Relaxed structures: Cu2CrGaO4

In Cu2CrGaO4, every Ga atom was replaced by Al, Sc or In. Each began in the structure of Cu2CrGaO4, and the atoms and the lattice relaxed within its symmetry.

Cu2CrAlO4 (C2/m), spin-polarized, relaxed in r2SCAN:
{"group": "C2/m", "cell": {"a": 4.988, "b": 2.909, "c": 11.395, "beta": 90.21}, "sites": [["Al", "2a", 0, 0, 0], ["Cr", "2c", 0, 0, 0.5], ["Cu", "4i", 0.1652, 0.5, 0.7533], ["O", "4i", 0.165, 0.5, 0.5918], ["O", "4i", 0.1661, 0.5, 0.9166]]}

Cu2CrScO4 (C2/m), spin-polarized, relaxed in r2SCAN:
{"group": "C2/m", "cell": {"a": 5.363, "b": 3.104, "c": 11.346, "beta": 90.09}, "sites": [["Cr", "2c", 0, 0, 0.5], ["Cu", "4i", 0.166, 0.5, 0.7449], ["O", "4i", 0.1661, 0.5, 0.906], ["O", "4i", 0.1663, 0.5, 0.5839], ["Sc", "2a", 0, 0, 0]]}

Cu2CrInO4 (C2/m), spin-polarized, not the ground state, relaxed in r2SCAN:
{"group": "C2/m", "cell": {"a": 5.44, "b": 3.146, "c": 11.468, "beta": 90.1}, "sites": [["Cr", "2c", 0, 0, 0.5], ["Cu", "4i", 0.1662, 0.5, 0.7401], ["In", "2a", 0, 0, 0], ["O", "4i", 0.1661, 0.5, 0.9005], ["O", "4i", 0.1665, 0.5, 0.5813]]}

Cu2CrScO4 (P2/m), held on the lattice of Cu2CrGaO4, spin-polarized, relaxed in PBEsol:
{"group": "P2/m", "cell": {"a": 5.067, "b": 2.968, "c": 11.408, "beta": 90.31}, "sites": [["Cr", "1c", 0, 0, 0.5], ["Cr", "1h", 0.5, 0.5, 0.5], ["Cu", "2m", 0.3361, 0, 0.2551], ["Cu", "2n", 0.1636, 0.5, 0.7449], ["O", "2m", 0.3355, 0, 0.4132], ["O", "2m", 0.3364, 0, 0.097], ["O", "2n", 0.1636, 0.5, 0.903], ["O", "2n", 0.1645, 0.5, 0.5868], ["Sc", "1a", 0, 0, 0], ["Sc", "1e", 0.5, 0.5, 0]]}

Cu2CrScO4 (P2/m), held on the lattice of Cu2CrGaO4, spin-polarized, relaxed in r2SCAN:
{"group": "P2/m", "cell": {"a": 5.114, "b": 2.975, "c": 11.42, "beta": 90.17}, "sites": [["Cr", "1c", 0, 0, 0.5], ["Cr", "1h", 0.5, 0.5, 0.5], ["Cu", "2m", 0.3359, 0, 0.255], ["Cu", "2n", 0.1661, 0.5, 0.7451], ["O", "2m", 0.3344, 0, 0.4134], ["O", "2m", 0.3348, 0, 0.0966], ["O", "2n", 0.1652, 0.5, 0.9034], ["O", "2n", 0.1656, 0.5, 0.5866], ["Sc", "1a", 0, 0, 0], ["Sc", "1e", 0.5, 0.5, 0]]}
